Relaxed structures from a DFT study of interstitial Au in WSe2 (P63/mmc)

They can include metastable forms and reference structures, such as a clean host or a free molecule. Learned potentials proposed many of the starting structures, and made any amorphous part.

A periodic cell (AuSe36W18, charge +1), relaxed in r2SCAN+rVV10:
55
Lattice="9.9001 0 0 4.95 8.5737 0 0 0 13.1509" pbc="T T T"
Au 3.28 1.897 0.364
Se 5.116 0.868 1.748
Se 8.248 0.962 1.746
Se 6.614 3.82 1.737
Se 9.896 3.817 1.732
Se 3.308 3.999 1.746
Se 4.955 6.665 1.745
Se 8.252 6.665 1.732
Se 11.55 6.67 1.738
Se 1.479 0.856 1.755
W 3.293 1.899 3.313
W 6.624 1.927 3.422
W 9.864 1.925 3.423
W 4.981 4.772 3.42
W 8.254 4.766 3.401
W 11.52 4.777 3.413
W 6.598 7.579 3.421
W 9.899 7.586 3.413
W 13.195 7.617 3.407
Se 1.678 0.969 5.019
Se 4.921 0.969 5.017
Se 3.3 3.777 5.016
Se 8.247 0.948 5.084
Se 6.619 3.822 5.084
Se 9.896 3.82 5.082
Se 4.945 6.668 5.083
Se 8.255 6.663 5.082
Se 11.554 6.67 5.081
Se 3.302 1.905 8.106
Se 6.624 1.915 8.089
Se 9.875 1.91 8.088
Se 4.972 4.776 8.089
Se 8.252 4.764 8.133
Se 11.527 4.777 8.086
Se 6.592 7.594 8.088
Se 9.902 7.593 8.087
Se 13.197 7.617 8.128
W 1.592 0.919 9.721
W 5.018 0.915 9.724
W 3.301 3.889 9.725
W 8.253 0.968 9.777
W 6.595 3.807 9.776
W 9.918 3.804 9.775
W 4.965 6.663 9.776
W 8.253 6.689 9.775
W 11.537 6.661 9.774
Se 3.3 1.905 11.193
Se 6.594 1.896 11.436
Se 9.905 1.893 11.435
Se 4.942 4.76 11.436
Se 8.252 4.763 11.433
Se 11.554 4.762 11.439
Se 6.593 7.628 11.436
Se 9.903 7.623 11.439
Se 13.196 7.616 11.433

A periodic cell (AuSe36W18, charge -1), relaxed in r2SCAN+rVV10:
55
Lattice="9.9001 0 0 4.95 8.5737 0 0 0 13.1509" pbc="T T T"
Se 9.901 3.808 1.732
Se 8.243 6.676 1.734
Se 11.554 6.675 1.738
Se 1.697 0.983 1.784
Se 4.958 0.976 1.755
Se 8.213 0.976 1.791
Se 3.324 3.811 1.758
Se 6.583 3.807 1.765
Se 4.946 6.636 1.785
W 9.901 1.908 3.416
W 8.243 4.76 3.4
W 11.553 4.751 3.398
W 6.601 7.627 3.417
W 9.889 7.631 3.4
W 13.192 7.622 3.424
W 3.333 1.925 3.459
W 6.574 1.922 3.464
W 4.95 4.742 3.468
Se 4.954 0.937 5.104
Se 1.656 0.962 5.082
Se 8.256 0.959 5.086
Se 3.291 3.826 5.106
Se 6.615 3.826 5.105
Se 9.902 3.821 5.059
Se 4.955 6.68 5.087
Se 8.257 6.667 5.062
Se 11.536 6.663 5.059
Se 8.235 4.748 8.04
Se 11.558 4.747 8.038
Se 9.895 7.636 8.04
Se 3.314 1.911 8.085
Se 6.593 1.906 8.082
Se 9.895 1.893 8.058
Se 4.948 4.753 8.085
Se 6.594 7.614 8.058
Se 13.194 7.611 8.062
W 4.961 0.943 9.744
W 8.249 0.947 9.727
W 1.657 0.951 9.721
W 3.296 3.823 9.746
W 6.606 3.814 9.744
W 9.9 3.831 9.676
W 11.516 6.649 9.684
W 4.949 6.666 9.728
W 8.275 6.652 9.681
Se 3.297 1.899 11.406
Se 6.607 1.898 11.411
Se 9.904 1.937 11.36
Se 4.949 4.766 11.412
Se 8.267 4.766 11.38
Se 11.526 4.763 11.387
Se 6.636 7.599 11.354
Se 9.892 7.598 11.389
Se 13.152 7.591 11.358
Au 14.844 8.571 13.149

A periodic cell (AuSe36W18, atomic moments summing to 0.9 μB), relaxed in r2SCAN+rVV10:
55
Lattice="9.9001 0 0 4.95 8.5737 0 0 0 13.1509" pbc="T T T"
Se 4.956 0.973 1.715
Se 3.317 3.812 1.716
Se 6.59 3.811 1.719
Se 9.901 3.807 1.696
Se 8.243 6.679 1.696
Se 11.558 6.678 1.698
Se 1.693 0.982 1.763
Se 8.213 0.98 1.767
Se 4.95 6.631 1.765
W 3.33 1.924 3.412
W 6.57 1.924 3.416
W 9.899 1.914 3.39
W 4.949 4.734 3.418
W 8.246 4.763 3.361
W 11.55 4.758 3.36
W 6.606 7.62 3.391
W 9.893 7.627 3.36
W 13.187 7.618 3.394
Se 1.659 0.963 5.046
Se 8.248 0.961 5.048
Se 9.902 3.826 5.024
Se 4.953 6.67 5.048
Se 8.263 6.667 5.025
Se 11.536 6.664 5.024
Se 4.953 0.941 5.059
Se 3.29 3.824 5.059
Se 6.617 3.825 5.06
Se 3.314 1.91 8.121
Se 6.587 1.906 8.119
Se 9.897 1.903 8.096
Se 4.947 4.747 8.12
Se 8.233 4.748 8.084
Se 11.559 4.75 8.085
Se 6.601 7.613 8.096
Se 9.897 7.632 8.086
Se 13.19 7.611 8.098
W 9.901 3.84 9.726
W 8.279 6.65 9.728
W 11.52 6.649 9.732
W 4.956 0.946 9.784
W 1.663 0.956 9.751
W 8.244 0.954 9.754
W 3.299 3.816 9.784
W 6.603 3.81 9.783
W 4.951 6.659 9.754
Se 3.292 1.896 11.446
Se 6.606 1.895 11.448
Se 9.9 1.943 11.379
Se 4.948 4.767 11.448
Se 8.259 4.763 11.425
Se 11.532 4.762 11.428
Se 6.637 7.594 11.378
Se 9.894 7.601 11.43
Se 13.157 7.592 11.382
Au -0.001 0 13.148

A periodic cell (AuSe36W18, charge +1), relaxed in r2SCAN+rVV10:
55
Lattice="9.9001 0 0 4.95 8.5737 0 0 0 13.1509" pbc="T T T"
Se 4.954 0.968 1.732
Se 3.309 3.814 1.732
Se 6.598 3.814 1.733
Se 9.903 3.81 1.726
Se 8.247 6.679 1.725
Se 11.56 6.679 1.724
Se 1.669 0.969 1.79
Se 8.23 0.977 1.793
Se 4.955 6.644 1.794
W 3.321 1.919 3.413
W 6.571 1.92 3.419
W 9.897 1.92 3.423
W 4.946 4.733 3.419
W 8.247 4.765 3.388
W 11.551 4.764 3.386
W 6.61 7.615 3.423
W 9.899 7.627 3.384
W 13.186 7.616 3.421
Se 1.662 0.963 5.069
Se 4.949 0.951 5.071
Se 8.242 0.963 5.071
Se 3.294 3.817 5.071
Se 6.613 3.822 5.074
Se 9.904 3.83 5.056
Se 4.951 6.661 5.07
Se 8.268 6.668 5.056
Se 11.539 6.667 5.055
Se 3.311 1.907 8.09
Se 6.582 1.906 8.088
Se 9.899 1.912 8.074
Se 4.946 4.744 8.088
Se 8.237 4.752 8.071
Se 11.555 4.756 8.073
Se 6.608 7.611 8.074
Se 9.899 7.623 8.073
Se 13.188 7.611 8.076
W 1.663 0.957 9.724
W 8.24 0.96 9.721
W 9.904 3.84 9.726
W 4.954 6.654 9.721
W 8.278 6.654 9.726
W 11.527 6.654 9.73
W 4.952 0.947 9.76
W 3.298 3.81 9.758
W 6.602 3.808 9.756
Se 3.291 1.895 11.42
Se 6.603 1.895 11.419
Se 9.896 1.928 11.351
Se 4.947 4.764 11.419
Se 8.252 4.759 11.411
Se 11.54 4.76 11.413
Se 6.62 7.599 11.353
Se 9.896 7.605 11.413
Se 13.18 7.604 11.351
Au 14.841 8.57 13.148

A periodic cell (AuSe76W38, atomic moments summing to 0.9 μB), relaxed in r2SCAN+rVV10:
115
Lattice="-11.5501 -8.5737 0 -13.2001 5.7158 0 -6.6001 0 -13.1509" pbc="T T T"
Se -24.76 -4.751 -11.48
Se -21.454 -4.768 -11.466
Se -18.149 -4.787 -11.462
Se -14.841 -4.768 -11.472
Se -26.405 -1.891 -11.466
Se -23.1 -1.9 -11.492
Se -19.798 -1.914 -11.481
Se -16.499 -1.916 -11.492
Se -13.186 -1.895 -11.493
Se -9.874 -1.886 -11.463
Se -24.738 0.964 -11.481
Se -21.438 0.957 -11.467
Se -18.16 0.955 -11.47
Se -14.861 0.966 -11.492
Se -11.544 0.97 -11.471
Se -16.523 3.829 -11.462
Se -16.467 -7.599 -11.378
Se -8.279 0.974 -11.378
Se -19.8 3.78 -11.377
W -18.15 -6.653 -9.75
W -14.808 -6.637 -9.755
W -26.406 -3.801 -9.808
W -23.103 -3.798 -9.818
W -19.8 -3.815 -9.808
W -16.494 -3.813 -9.813
W -13.196 -3.797 -9.822
W -21.454 -0.956 -9.82
W -18.143 -0.957 -9.823
W -24.741 -0.948 -9.818
W -14.85 -0.948 -9.837
W -11.546 -0.94 -9.814
W -23.092 1.913 -9.809
W -19.799 1.862 -9.756
W -16.508 1.908 -9.813
W -13.209 1.909 -9.823
W -9.94 1.932 -9.756
W -8.259 -0.954 -9.749
W -18.141 4.759 -9.749
Se -11.548 -4.753 -8.16
Se -23.098 -1.9 -8.155
Se -19.795 -1.902 -8.161
Se -16.489 -1.901 -8.166
Se -13.203 -1.891 -8.166
Se -14.853 0.949 -8.166
Se -13.201 3.813 -8.161
Se -16.476 -7.604 -8.1
Se -21.462 -4.728 -8.128
Se -18.144 -4.733 -8.128
Se -14.832 -4.723 -8.131
Se -26.364 -1.903 -8.129
Se -9.924 -1.909 -8.128
Se -21.469 0.929 -8.131
Se -18.128 0.925 -8.132
Se -11.586 0.954 -8.132
Se -8.27 0.971 -8.098
Se -19.801 3.788 -8.097
Se -16.479 3.798 -8.127
Se -11.549 -6.645 -5.054
Se -23.08 -3.829 -5.053
Se -14.874 4.746 -5.051
Se -18.149 -6.671 -4.99
Se -14.871 -6.656 -5.024
Se -19.764 -3.812 -5.018
Se -16.497 -3.807 -4.984
Se -13.222 -3.782 -5.019
Se -9.881 -3.786 -5.02
Se -18.147 -0.967 -4.985
Se -14.861 -0.957 -4.985
Se -11.555 -0.956 -4.99
Se -8.252 -0.958 -4.996
Se -4.986 -0.955 -5.022
Se -21.426 -0.949 -5.023
Se -19.801 1.895 -4.991
Se -16.518 1.865 -5.02
Se -13.206 1.875 -5.023
Se -9.888 1.87 -5.023
W -13.209 -7.617 -3.402
W -21.41 -4.79 -3.395
W -11.551 -4.72 -3.395
W -23.091 -1.904 -3.402
W -16.542 3.78 -3.395
W -13.2 3.795 -3.401
W -18.141 -4.766 -3.328
W -14.842 -4.766 -3.338
W -8.258 -4.771 -3.342
W -19.804 -1.918 -3.336
W -16.5 -1.91 -3.314
W -13.207 -1.901 -3.328
W -9.895 -1.902 -3.331
W -6.609 -1.91 -3.333
W -18.154 0.939 -3.328
W -8.247 0.94 -3.333
W -4.944 0.943 -3.343
W -14.856 0.955 -3.337
W -11.55 0.957 -3.342
Se -11.55 -6.638 -1.773
Se -23.071 -3.832 -1.773
Se -14.883 4.741 -1.773
Se -14.827 -6.687 -1.689
Se -19.806 -3.827 -1.68
Se -16.488 -3.824 -1.659
Se -13.189 -3.813 -1.681
Se -9.912 -3.815 -1.683
Se -6.612 -3.822 -1.67
Se -21.476 -0.972 -1.688
Se -18.164 -0.963 -1.658
Se -8.25 -0.958 -1.659
Se -4.945 -0.967 -1.685
Se -14.851 -0.942 -1.658
Se -11.552 -0.944 -1.669
Se -16.509 1.91 -1.679
Se -13.201 1.929 -1.688
Se -9.896 1.91 -1.685
Se -6.59 1.893 -1.67
Au 0 0 0

A periodic cell (AuSe76W38, charge +1), relaxed in r2SCAN+rVV10:
115
Lattice="-11.5501 -8.5737 0 -13.2001 5.7158 0 -6.6001 0 -13.1509" pbc="T T T"
Au -28.055 -0.953 -12.769
Se -16.68 -7.727 -11.418
Se -24.74 -4.791 -11.438
Se -21.454 -4.759 -11.439
Se -18.16 -4.756 -11.445
Se -14.846 -4.556 -11.418
Se -26.22 -2.008 -11.417
Se -23.072 -1.902 -11.437
Se -19.797 -1.902 -11.441
Se -16.514 -1.883 -11.439
Se -13.178 -1.882 -11.439
Se -9.893 -1.902 -11.44
Se -21.447 0.95 -11.441
Se -14.849 0.947 -11.44
Se -24.736 0.96 -11.443
Se -18.153 0.953 -11.442
Se -11.549 0.954 -11.445
Se -8.278 0.96 -11.439
Se -19.81 3.785 -11.439
Se -16.499 3.797 -11.444
W -14.849 -6.669 -9.857
W -18.194 -6.645 -9.759
W -26.397 -3.862 -9.758
W -23.102 -3.811 -9.773
W -19.799 -3.807 -9.776
W -16.54 -3.784 -9.759
W -13.157 -3.781 -9.757
W -21.441 -0.953 -9.771
W -14.847 -0.955 -9.775
W -8.247 -0.95 -9.775
W -24.705 -0.931 -9.757
W -18.152 -0.946 -9.772
W -11.542 -0.941 -9.772
W -23.095 1.906 -9.775
W -19.804 1.898 -9.772
W -16.501 1.902 -9.776
W -13.195 1.894 -9.772
W -9.911 1.906 -9.772
W -18.153 4.712 -9.758
Se -16.479 -7.61 -8.158
Se -14.848 -4.785 -8.157
Se -26.419 -1.895 -8.158
Se -21.451 -4.759 -8.114
Se -18.162 -4.754 -8.091
Se -11.533 -4.753 -8.092
Se -23.084 -1.91 -8.099
Se -19.796 -1.905 -8.108
Se -16.5 -1.891 -8.101
Se -13.19 -1.889 -8.099
Se -9.892 -1.901 -8.113
Se -14.851 0.948 -8.112
Se -21.449 0.953 -8.108
Se -18.149 0.954 -8.109
Se -11.548 0.954 -8.102
Se -8.265 0.953 -8.1
Se -19.809 3.801 -8.1
Se -16.499 3.791 -8.089
Se -13.191 3.795 -8.1
Se -11.605 -6.659 -5.005
Se -23.118 -3.864 -5.004
Se -19.783 -3.863 -5.003
Se -9.936 -3.77 -5.003
Se -21.449 -0.954 -5.014
Se -18.097 -0.944 -5.002
Se -19.763 1.944 -5.003
Se -18.144 -6.685 -4.939
Se -14.866 -6.668 -4.938
Se -16.489 -3.819 -4.943
Se -13.216 -3.801 -4.942
Se -14.835 -0.952 -4.937
Se -11.559 -0.942 -4.937
Se -8.249 -0.941 -4.941
Se -4.941 -0.94 -4.939
Se -16.484 1.91 -4.94
Se -13.206 1.889 -4.937
Se -9.903 1.886 -4.94
Se -14.861 4.756 -4.943
W -8.249 -4.683 -3.389
W -23.17 -1.946 -3.391
W -19.73 -1.947 -3.388
W -13.207 -7.617 -3.29
W -21.45 -4.757 -3.312
W -18.15 -4.774 -3.29
W -14.849 -4.768 -3.271
W -11.545 -4.767 -3.314
W -16.492 -1.902 -3.289
W -13.195 -1.903 -3.268
W -9.907 -1.902 -3.289
W -6.591 -1.903 -3.29
W -18.155 0.948 -3.311
W -14.849 0.946 -3.267
W -11.554 0.953 -3.267
W -8.246 0.955 -3.271
W -4.95 0.952 -3.264
W -16.503 3.811 -3.273
W -13.199 3.801 -3.29
Se -21.451 -0.954 -1.934
Se -11.534 -6.678 -1.658
Se -23.099 -3.793 -1.657
Se -19.801 -3.794 -1.656
Se -9.885 -3.822 -1.658
Se -6.616 -3.822 -1.656
Se -18.166 -0.963 -1.656
Se -14.844 -6.671 -1.604
Se -16.505 -3.809 -1.619
Se -13.181 -3.823 -1.62
Se -14.853 -0.961 -1.604
Se -11.543 -0.954 -1.604
Se -8.25 -0.96 -1.618
Se -4.954 -0.959 -1.605
Se -16.518 1.894 -1.619
Se -13.204 1.91 -1.604
Se -9.9 1.925 -1.619
Se -6.602 1.91 -1.604
Se -14.845 4.764 -1.619

A periodic cell (AuSe76W38, charge -1), relaxed in r2SCAN+rVV10:
115
Lattice="-11.5501 -8.5737 0 -13.2001 5.7158 0 -6.6001 0 -13.1509" pbc="T T T"
Se -21.451 -4.77 -11.461
Se -18.146 -4.783 -11.461
Se -14.838 -4.769 -11.471
Se -24.756 -4.747 -11.479
Se -26.406 -1.884 -11.461
Se -23.097 -1.896 -11.492
Se -19.795 -1.912 -11.479
Se -16.495 -1.913 -11.492
Se -13.182 -1.892 -11.491
Se -9.872 -1.884 -11.461
Se -24.734 0.968 -11.478
Se -21.431 0.963 -11.463
Se -18.161 0.961 -11.466
Se -14.857 0.969 -11.492
Se -11.536 0.974 -11.468
Se -16.52 3.832 -11.461
Se -16.461 -7.595 -11.385
Se -8.279 0.978 -11.383
Se -19.797 3.781 -11.383
W -18.148 -6.657 -9.753
W -26.403 -3.796 -9.807
W -23.1 -3.793 -9.815
W -19.799 -3.813 -9.805
W -16.487 -3.811 -9.812
W -13.194 -3.796 -9.819
W -21.452 -0.954 -9.817
W -18.139 -0.953 -9.82
W -24.736 -0.944 -9.814
W -14.846 -0.944 -9.835
W -11.543 -0.934 -9.812
W -8.25 -0.946 -9.75
W -23.087 1.914 -9.805
W -16.504 1.909 -9.811
W -13.205 1.911 -9.822
W -18.145 4.765 -9.752
W -14.806 -6.632 -9.742
W -19.795 1.868 -9.741
W -9.935 1.933 -9.741
Se -11.545 -4.75 -8.155
Se -19.791 -1.899 -8.158
Se -16.485 -1.898 -8.163
Se -13.199 -1.888 -8.164
Se -14.849 0.953 -8.163
Se -13.199 3.816 -8.16
Se -16.478 -7.603 -8.095
Se -21.46 -4.723 -8.121
Se -18.141 -4.733 -8.129
Se -14.83 -4.718 -8.123
Se -26.361 -1.901 -8.125
Se -23.095 -1.897 -8.15
Se -9.919 -1.905 -8.128
Se -21.468 0.93 -8.125
Se -18.122 0.927 -8.127
Se -11.585 0.957 -8.126
Se -8.263 0.972 -8.091
Se -19.798 3.796 -8.089
Se -16.478 3.802 -8.128
Se -11.549 -6.654 -5.061
Se -23.084 -3.83 -5.06
Se -14.869 4.745 -5.056
Se -18.148 -6.674 -4.992
Se -14.87 -6.66 -5.024
Se -19.763 -3.813 -5.025
Se -16.499 -3.811 -4.988
Se -13.225 -3.785 -5.024
Se -9.88 -3.788 -5.026
Se -21.429 -0.953 -5.023
Se -18.148 -0.97 -4.987
Se -14.863 -0.96 -4.988
Se -11.557 -0.959 -4.992
Se -8.252 -0.961 -5.001
Se -4.988 -0.958 -5.026
Se -19.802 1.892 -4.995
Se -16.517 1.86 -5.028
Se -13.207 1.875 -5.022
Se -9.887 1.865 -5.03
W -13.202 -7.623 -3.399
W -21.413 -4.791 -3.41
W -11.552 -4.726 -3.41
W -23.097 -1.911 -3.401
W -16.541 3.774 -3.41
W -13.199 3.799 -3.398
W -18.143 -4.769 -3.33
W -14.844 -4.768 -3.34
W -8.26 -4.772 -3.345
W -19.805 -1.923 -3.339
W -16.501 -1.914 -3.316
W -13.209 -1.905 -3.331
W -9.895 -1.904 -3.334
W -6.611 -1.914 -3.336
W -18.153 0.938 -3.332
W -8.247 0.935 -3.336
W -4.945 0.938 -3.345
W -14.86 0.953 -3.339
W -11.549 0.955 -3.346
Se -11.55 -6.639 -1.768
Se -23.069 -3.836 -1.768
Se -14.886 4.737 -1.766
Se -14.828 -6.69 -1.69
Se -19.812 -3.832 -1.683
Se -16.49 -3.827 -1.659
Se -13.186 -3.819 -1.685
Se -9.917 -3.82 -1.688
Se -6.614 -3.826 -1.672
Se -21.476 -0.974 -1.69
Se -18.165 -0.965 -1.66
Se -8.251 -0.962 -1.659
Se -4.942 -0.974 -1.69
Se -14.852 -0.945 -1.659
Se -11.553 -0.946 -1.672
Se -16.509 1.911 -1.68
Se -13.201 1.926 -1.69
Se -9.896 1.912 -1.69
Se -6.591 1.889 -1.673
Au 0.001 0 0

A periodic cell (AuSe76W38, atomic moments summing to 0.8 μB), relaxed in r2SCAN+rVV10:
115
Lattice="-11.5501 -8.5737 0 -13.2001 5.7158 0 -6.6001 0 -13.1509" pbc="T T T"
Se -24.76 -4.751 -11.48
Se -21.454 -4.768 -11.466
Se -18.149 -4.787 -11.462
Se -14.841 -4.768 -11.472
Se -26.405 -1.891 -11.466
Se -23.1 -1.9 -11.492
Se -19.798 -1.914 -11.481
Se -16.499 -1.916 -11.492
Se -13.186 -1.895 -11.493
Se -9.874 -1.886 -11.463
Se -24.738 0.964 -11.481
Se -21.438 0.957 -11.467
Se -18.16 0.955 -11.47
Se -14.861 0.966 -11.492
Se -11.544 0.97 -11.471
Se -16.523 3.829 -11.462
Se -16.467 -7.599 -11.378
Se -8.279 0.974 -11.378
Se -19.8 3.78 -11.377
W -18.15 -6.653 -9.75
W -14.808 -6.637 -9.755
W -26.406 -3.801 -9.808
W -23.103 -3.798 -9.818
W -19.8 -3.815 -9.808
W -16.494 -3.813 -9.813
W -13.196 -3.797 -9.822
W -21.454 -0.956 -9.82
W -18.143 -0.957 -9.823
W -24.741 -0.948 -9.818
W -14.85 -0.948 -9.837
W -11.546 -0.94 -9.814
W -23.092 1.913 -9.809
W -19.799 1.862 -9.756
W -16.508 1.908 -9.813
W -13.209 1.909 -9.823
W -9.94 1.932 -9.756
W -8.259 -0.954 -9.749
W -18.141 4.759 -9.749
Se -11.548 -4.753 -8.16
Se -23.098 -1.9 -8.155
Se -19.795 -1.902 -8.161
Se -16.489 -1.901 -8.166
Se -13.203 -1.891 -8.166
Se -14.853 0.949 -8.166
Se -13.201 3.813 -8.161
Se -16.476 -7.604 -8.1
Se -21.462 -4.728 -8.128
Se -18.144 -4.733 -8.128
Se -14.832 -4.723 -8.131
Se -26.364 -1.903 -8.129
Se -9.924 -1.909 -8.128
Se -21.469 0.929 -8.131
Se -18.128 0.925 -8.132
Se -11.586 0.954 -8.132
Se -8.27 0.971 -8.098
Se -19.801 3.788 -8.097
Se -16.479 3.798 -8.127
Se -11.549 -6.645 -5.054
Se -23.08 -3.829 -5.053
Se -14.874 4.746 -5.051
Se -18.149 -6.671 -4.99
Se -14.871 -6.656 -5.024
Se -19.764 -3.812 -5.018
Se -16.497 -3.807 -4.984
Se -13.222 -3.782 -5.019
Se -9.881 -3.786 -5.02
Se -18.147 -0.967 -4.985
Se -14.861 -0.957 -4.985
Se -11.555 -0.956 -4.99
Se -8.252 -0.958 -4.996
Se -4.986 -0.955 -5.022
Se -21.426 -0.949 -5.023
Se -19.801 1.895 -4.991
Se -16.518 1.865 -5.02
Se -13.206 1.875 -5.023
Se -9.888 1.87 -5.023
W -13.209 -7.617 -3.402
W -21.41 -4.79 -3.395
W -11.551 -4.72 -3.395
W -23.091 -1.904 -3.402
W -16.542 3.78 -3.395
W -13.2 3.795 -3.401
W -18.141 -4.766 -3.328
W -14.842 -4.766 -3.338
W -8.258 -4.771 -3.342
W -19.804 -1.918 -3.336
W -16.5 -1.91 -3.314
W -13.207 -1.901 -3.328
W -9.895 -1.902 -3.331
W -6.609 -1.91 -3.333
W -18.154 0.939 -3.328
W -8.247 0.94 -3.333
W -4.944 0.943 -3.343
W -14.856 0.955 -3.337
W -11.55 0.957 -3.342
Se -11.55 -6.638 -1.773
Se -23.071 -3.832 -1.773
Se -14.883 4.741 -1.773
Se -14.827 -6.687 -1.689
Se -19.806 -3.827 -1.68
Se -16.488 -3.824 -1.659
Se -13.189 -3.813 -1.681
Se -9.912 -3.815 -1.683
Se -6.612 -3.822 -1.67
Se -21.476 -0.972 -1.688
Se -18.164 -0.963 -1.658
Se -8.25 -0.958 -1.659
Se -4.945 -0.967 -1.685
Se -14.851 -0.942 -1.658
Se -11.552 -0.944 -1.669
Se -16.509 1.91 -1.679
Se -13.201 1.929 -1.688
Se -9.896 1.91 -1.685
Se -6.59 1.893 -1.67
Au 0 0 0

A periodic cell (AuSe36W18, charge +1), relaxed in r2SCAN+rVV10:
55
Lattice="9.9001 0 0 4.95 8.5737 0 0 0 13.1509" pbc="T T T"
Se 1.642 0.985 1.483
Se 4.953 0.982 1.46
Se 8.271 0.987 1.476
Se 9.91 3.843 1.461
Se 3.297 3.856 1.462
Se 6.618 3.857 1.464
Se 4.959 6.726 1.476
Se 8.249 6.713 1.459
Se 11.569 6.714 1.462
W 3.292 1.937 3.112
W 6.613 1.927 3.107
W 9.9 1.946 3.148
W 4.95 4.816 3.107
W 8.287 4.817 3.113
W 11.529 4.81 3.116
W 9.9 7.628 3.111
W 6.606 7.653 3.148
W 13.206 7.659 3.145
Se 4.952 0.958 4.739
Se 3.287 3.867 4.741
Se 6.639 3.866 4.726
Se 1.663 0.997 4.808
Se 8.248 0.998 4.808
Se 9.911 3.86 4.802
Se 4.959 6.7 4.809
Se 8.268 6.707 4.801
Se 11.554 6.708 4.798
Au 5.042 2.917 6.517
Se 9.883 1.905 8.231
Se 8.222 4.764 8.222
Se 11.538 4.767 8.225
Se 6.576 7.632 8.232
Se 9.882 7.636 8.225
Se 13.189 7.632 8.234
Se 3.262 1.902 8.28
Se 6.609 1.885 8.307
Se 4.92 4.81 8.303
W 8.271 0.947 9.922
W 1.619 0.955 9.912
W 4.931 0.951 9.924
W 3.273 3.825 9.923
W 6.599 3.832 9.925
W 9.884 3.82 9.884
W 4.938 6.717 9.924
W 8.235 6.679 9.883
W 11.539 6.683 9.887
Se 3.273 1.908 11.571
Se 6.593 1.906 11.57
Se 9.89 1.922 11.569
Se 4.932 4.783 11.571
Se 8.246 4.778 11.554
Se 11.519 4.777 11.552
Se 6.596 7.629 11.57
Se 9.881 7.613 11.553
Se 13.172 7.623 11.578

A periodic cell (AuSe36W18, charge +1), relaxed in r2SCAN+rVV10:
55
Lattice="9.9001 0 0 4.95 8.5737 0 0 0 13.1509" pbc="T T T"
Au 9.885 1.893 0.361
Se 1.817 0.867 1.747
Se 4.949 0.962 1.741
Se 3.313 3.82 1.733
Se 6.597 3.817 1.729
Se 9.908 3.996 1.746
Se 4.953 6.665 1.728
Se 8.251 6.669 1.734
Se 11.555 6.664 1.74
Se 8.081 0.857 1.753
W 9.894 1.898 3.312
W 3.325 1.926 3.417
W 6.564 1.924 3.418
W 4.954 4.765 3.395
W 8.22 4.775 3.409
W 11.58 4.771 3.416
W 6.599 7.584 3.409
W 9.895 7.616 3.401
W 13.198 7.577 3.417
Se 1.624 0.968 5.013
Se 8.276 0.967 5.016
Se 9.9 3.779 5.014
Se 4.947 0.947 5.077
Se 3.32 3.822 5.077
Se 6.595 3.82 5.075
Se 4.955 6.662 5.075
Se 8.255 6.67 5.074
Se 11.544 6.668 5.077
Se 3.324 1.917 8.095
Se 6.572 1.912 8.094
Se 9.901 1.907 8.111
Se 4.951 4.765 8.14
Se 8.225 4.779 8.092
Se 11.572 4.778 8.094
Se 6.601 7.593 8.092
Se 9.896 7.618 8.135
Se 13.191 7.594 8.093
W 1.718 0.916 9.727
W 8.191 0.92 9.724
W 9.901 3.893 9.727
W 4.952 0.97 9.782
W 3.294 3.81 9.781
W 6.617 3.805 9.78
W 4.952 6.692 9.78
W 8.236 6.663 9.779
W 11.565 6.665 9.781
Se 9.9 1.906 11.193
Se 3.293 1.897 11.439
Se 6.605 1.893 11.439
Se 4.951 4.764 11.436
Se 8.254 4.762 11.442
Se 11.541 4.761 11.44
Se 6.602 7.625 11.442
Se 9.895 7.617 11.437
Se 13.193 7.63 11.439

A periodic cell (AuSe36W18, charge +1), relaxed in HSE06:
55
Lattice="9.9001 0 0 4.95 8.5737 0 0 0 13.1509" pbc="T T T"
Au 3.283 1.897 0.365
Se 9.896 3.817 1.75
Se 8.252 6.665 1.749
Se 1.481 0.858 1.769
Se 5.114 0.868 1.763
Se 8.249 0.962 1.761
Se 6.613 3.82 1.754
Se 3.307 3.997 1.761
Se 4.955 6.665 1.76
Se 11.55 6.669 1.754
W 3.292 1.899 3.311
W 6.622 1.925 3.424
W 9.863 1.923 3.424
W 4.977 4.771 3.422
W 8.253 4.765 3.404
W 11.52 4.776 3.416
W 6.596 7.58 3.423
W 9.898 7.586 3.416
W 13.194 7.616 3.409
Se 1.678 0.969 5.011
Se 4.921 0.97 5.008
Se 3.3 3.777 5.008
Se 8.247 0.948 5.072
Se 6.619 3.822 5.072
Se 9.895 3.821 5.071
Se 4.945 6.668 5.072
Se 8.255 6.662 5.07
Se 11.554 6.67 5.069
Se 3.301 1.905 8.117
Se 6.625 1.915 8.099
Se 9.874 1.91 8.099
Se 4.973 4.777 8.099
Se 8.252 4.764 8.145
Se 11.526 4.778 8.096
Se 6.592 7.594 8.098
Se 9.902 7.592 8.096
Se 13.196 7.617 8.14
W 1.597 0.921 9.72
W 5.017 0.917 9.721
W 3.303 3.888 9.722
W 8.254 0.969 9.774
W 6.596 3.808 9.773
W 9.919 3.804 9.772
W 4.967 6.663 9.773
W 8.254 6.691 9.772
W 11.537 6.661 9.772
Se 3.301 1.905 11.191
Se 6.594 1.896 11.42
Se 9.906 1.892 11.419
Se 4.941 4.76 11.42
Se 8.252 4.763 11.416
Se 11.555 4.761 11.422
Se 6.593 7.629 11.42
Se 9.903 7.624 11.422
Se 13.196 7.616 11.416
